Computed properties of Rh6Cu3Sn2Si (Immm)

Rh6Cu3Sn2Si was modelled from Rh2CuSi (Fm-3m) by replacing 66.7% of the Si by Sn in an ordered pattern.

How was it computed?
The DFT code relaxed the cell in r2SCAN, with the DFT code's soft PAW datasets, plane waves to 500 eV, Gaussian smearing of 0.1 eV. A copy was also relaxed with PBEsol and the machine-learned potential PET-OMat-S.

Computing times, on virtual CPUs of a shared AMD EPYC server
Method | k-points | One run
r2SCAN | 8×8×8 | 3.1 min on 1 CPU
PBEsol | 8×8×8 | 2.2 min on 1 CPU
PET-OMat-S | n/a | under 1 s on 1 CPU
PBEsol+DMFT (w2dynamics) | 8×8×8 | not given
One run is the wall time to compute the 12-atom cell from scratch, at fixed geometry with those k-points, plus any analysis of its bands, orbitals and charges, which differs between methods. DMFT's k-points and times are for primitive cells, which can have fewer atoms, and one run covers its bands and all the iterations of its loop.

The density of states is a broadened average over interpolated bands, and can be 20% or more from the value at the Fermi level itself.

Where are the atoms?
The crystal is orthorhombic (Immm). Its primitive cell in POSCAR format:
Rh6Cu3Sn2Si
1.0
3.0137 3.0137 0
0 0 6.1204
3.002 -6.0156 3.0602
Sn Si Cu Rh
2 1 3 6
Direct
0.0021 0.4979 0.0042
0.3313 0.1687 0.6625
0.6667 0.8333 0.3333
0.992 0.008 0.984
0.3413 0.6587 0.6827
0.6667 0.3333 0.3333
0.509 0.2276 0.018
0.8243 0.9123 0.6486
0.1667 0.6055 0.3333
0.509 0.7543 0.018
0.8243 0.439 0.6486
0.1667 0.0612 0.3333

What does the calculation predict?
Formation energy (eV/atom): r2SCAN gives −0.435, PBEsol gives −0.431, PET-OMat-S gives −0.406
Volume per atom (Å³): r2SCAN gives 13.86, PBEsol gives 13.70, PET-OMat-S gives 14.24
Bulk modulus (GPa): PBEsol gives 217, PET-OMat-S gives 187
Density of states within 0.4 eV of E_F (states/eV per atom): r2SCAN gives 0.45, PBEsol gives 0.50
Shear modulus (GPa): PBEsol gives 74, PET-OMat-S gives 66

It has no band gap in r2SCAN, and the states at the Fermi level are mainly Rh d. Dynamical mean-field theory (PBEsol+DMFT in w2dynamics; U = 4.5 eV and J = 0.67 eV on Rh d) describes the paramagnet at 600 K. Such results depend on U and J. The paramagnet is a Fermi liquid. It has a mass enhancement of 1.1 and no large unscreened d moment.

What is known of its stability?
At 0 K, r2SCAN finds no imaginary vibration at the zone centre.